Relaxed structures: MoVP2Cl2

In MoVP2Cl2, every Cl atom was replaced by F, Br or I. Each began in the structure of MoVP2Cl2, and the atoms and the lattice relaxed within its symmetry.

MoVP2Cl2 (P-6m2), unstable to distortion according to a learned potential, relaxed in rev-vdW-DF2 (VASP):
{"group": "P-6m2", "cell": {"a": 2.998, "c": 12.969}, "sites": [["Cl", "2g", 0, 0, 0.1401], ["Mo", "1c", "1/3", "2/3", 0], ["P", "2h", "1/3", "2/3", 0.368], ["V", "1b", 0, 0, 0.5]]}

MoVP2Cl2 (P-6m2), unstable to distortion according to a learned potential, relaxed in LDA (CP2K):
{"group": "P-6m2", "cell": {"a": 2.966, "c": 12.376}, "sites": [["Cl", "2g", 0, 0, 0.1447], ["Mo", "1c", "1/3", "2/3", 0], ["P", "2h", "1/3", "2/3", 0.3657], ["V", "1b", 0, 0, 0.5]]}

MoVP2F2 (P-6m2), spin-polarized, unstable to distortion according to a learned potential, relaxed in rev-vdW-DF2 (VASP):
{"group": "P-6m2", "cell": {"a": 2.754, "c": 12.876}, "sites": [["F", "2g", 0, 0, 0.1231], ["Mo", "1c", "1/3", "2/3", 0], ["P", "2h", "1/3", "2/3", 0.3541], ["V", "1b", 0, 0, 0.5]]}

MoVP2F2 (P-6m2), spin-polarized, unstable to distortion according to a learned potential, relaxed in LDA (CP2K) (doubtful):
{"group": "P-6m2", "cell": {"a": 2.709, "c": 12.491}, "sites": [["F", "2g", 0, 0, 0.1252], ["Mo", "1c", "1/3", "2/3", 0], ["P", "2h", "1/3", "2/3", 0.351], ["V", "1b", 0, 0, 0.5]]}

MoVP2Br2 (P-6m2), unstable to distortion according to a learned potential, relaxed in rev-vdW-DF2 (VASP):
{"group": "P-6m2", "cell": {"a": 3.238, "c": 12.249}, "sites": [["Br", "2g", 0, 0, 0.1537], ["Mo", "1c", "1/3", "2/3", 0], ["P", "2h", "1/3", "2/3", 0.381], ["V", "1b", 0, 0, 0.5]]}

MoVP2Br2 (P-6m2), unstable to distortion according to a learned potential, relaxed in LDA (CP2K):
{"group": "P-6m2", "cell": {"a": 3.407, "c": 11.955}, "sites": [["Br", "2g", 0, 0, 0.1486], ["Mo", "1c", "1/3", "2/3", 0], ["P", "2h", "1/3", "2/3", 0.403], ["V", "1b", 0, 0, 0.5]]}

MoVP2Br2 (P-6m2), held on the lattice of MoVP2Cl2, relaxed in r2SCAN+rVV10 (VASP):
{"group": "P-6m2", "cell": {"a": 3.043, "c": 12.858}, "sites": [["Br", "2g", 0, 0, 0.1509], ["Mo", "1c", "1/3", "2/3", 0], ["P", "2h", "1/3", "2/3", 0.3744], ["V", "1b", 0, 0, 0.5]]}

MoVP2Br2 (P-6m2), held on the lattice of MoVP2Cl2, relaxed in rev-vdW-DF2 (VASP):
{"group": "P-6m2", "cell": {"a": 2.997, "c": 12.972}, "sites": [["Br", "2g", 0, 0, 0.1517], ["Mo", "1c", "1/3", "2/3", 0], ["P", "2h", "1/3", "2/3", 0.3705], ["V", "1b", 0, 0, 0.5]]}

MoVP2Br2 (P-6m2), held on the lattice of MoVP2Cl2, relaxed in LDA (CP2K):
{"group": "P-6m2", "cell": {"a": 2.967, "c": 12.376}, "sites": [["Br", "2g", 0, 0, 0.1568], ["Mo", "1c", "1/3", "2/3", 0], ["P", "2h", "1/3", "2/3", 0.3692], ["V", "1b", 0, 0, 0.5]]}
